RhCu4Ni3 (P2/m)

This crystal was modelled from RhCo4Ni3 (P2/m; itself made from Co by substitution) by replacing Co by Cu.

Method
Structure relaxed by r2SCAN in our DFT code. Relaxed separately: the hybrid HSE06 (our DFT code) and PBEsol (our DFT code).

Computing times, on virtual CPUs of a shared AMD EPYC server
Method | k-points | One run
r2SCAN (our DFT code) | 9×15×5 | 3 min on 2 CPUs
r2SCAN (VASP) | 9×15×5 | not given
PBEsol (our DFT code) | 9×15×5 | 71 s on 2 CPUs
r2SCAN+rVV10 (our DFT code) | 9×15×5 | 1.7 min on 2 CPUs
TASK (VASP) | 9×15×5 | not given
HSE06 (our DFT code) | 7×12×4 | 2 min on 12 CPUs
PBEsol+DMFT (w2dynamics) | 14×8×4 | not given
One run is the wall time to compute the 8-atom cell from scratch, at fixed geometry with those k-points, plus any analysis of its bands, orbitals and charges, which differs between methods. DMFT's k-points and times are for primitive cells, which can have fewer atoms, and one run covers its bands and all the iterations of its loop.

r2SCAN tends to overstate a metal's moments. HSE06 tends to make a metal's bands too wide and its moments too large, so a GGA is often nearer to measurement. The density of states is a broadened average over interpolated bands, and can be 20% or more from the value at the Fermi level itself. Bulk RhCu4Ni3 was computed with parallel spins. At its relaxed geometry under PBEsol, one antiparallel start ends within 15 meV per magnetic atom, so the true order is left open. That test may not hold for r2SCAN, which finds much larger moments.

Structure
data_RhCu4Ni3
_symmetry_space_group_name_H-M 'P2/m'
_symmetry_Int_Tables_number 10
_cell_length_a 4.384
_cell_length_b 2.534
_cell_length_c 8.386
_cell_angle_alpha 90
_cell_angle_beta 100.13
_cell_angle_gamma 90
loop_
_atom_site_label
_atom_site_fract_x
_atom_site_fract_y
_atom_site_fract_z
Cu1 0.2577 0 0.2559
Cu2 0.5 0.5 0.5
Cu3 0 0 0.5
Ni1 0.7491 0.5 0.2497
Ni2 0.5 0 0
Rh1 0 0.5 0

Properties
Formation energy (eV/atom): r2SCAN gives 0.061, PBEsol gives 0.052
Spin moment per atom (μB): r2SCAN gives 0.28, HSE06 gives 0.47, PBEsol gives 0.16
Volume per atom (Å³): r2SCAN gives 11.46, PBEsol gives 11.29
Density of states at E_F (states/eV per atom): r2SCAN gives 0.85, HSE06 gives 0.28, PBEsol gives 1.12

It has no band gap in r2SCAN. It has none in HSE06 either. The hybrid HISS in our DFT code has no result, as it relaxes the parent to another structure. Dynamical mean-field theory (PBEsol+DMFT in w2dynamics; U = 8.5 eV and J = 0.93 eV on Ni d; U = 4.5 eV and J = 0.67 eV on Rh d) describes the paramagnet at 600 K. Such results depend on U and J. The paramagnet is a Fermi liquid. It has a mass enhancement of 1.8 and no large unscreened d moment.

Stability
At 0 K, the machine-learned potential PET-OMat-S finds no imaginary vibration in a supercell of 64 atoms. In r2SCAN it is unstable against its elements.